Relaxed structures: NbMoTe4

Biaxial strain was applied to a sheet of NbMoTe4 in its plane. Positive strain is tensile. Only the atoms relaxed in the strained cells.

A sheet of NbMoTe4, -0.5% biaxial strain in its plane, relaxed in PBE (VASP):
6
Lattice="6.5386 0 0 0 3.3424 0 0 0 17.1884" pbc="T T F"
Te 1.044 0 6.433
Te 4.223 1.671 7.058
Nb 0.23 1.671 8.511
Mo 2.621 0 8.674
Te 5.098 0 10.186
Te 1.91 1.671 10.711

A sheet of NbMoTe4, +0.5% biaxial strain in its plane, relaxed in PBE (VASP):
6
Lattice="6.6043 0 0 0 3.376 0 0 0 17.1884" pbc="T T F"
Te 1.05 0 6.447
Te 4.258 1.688 7.077
Nb 0.236 1.688 8.511
Mo 2.646 0 8.675
Te 5.152 0 10.164
Te 1.936 1.688 10.699

A sheet of NbMoTe4, +1% biaxial strain in its plane, relaxed in PBE (VASP):
6
Lattice="6.6372 0 0 0 3.3928 0 0 0 17.1884" pbc="T T F"
Te 1.052 0 6.454
Te 4.276 1.696 7.086
Nb 0.239 1.696 8.511
Mo 2.659 0 8.676
Te 5.18 0 10.152
Te 1.95 1.696 10.694
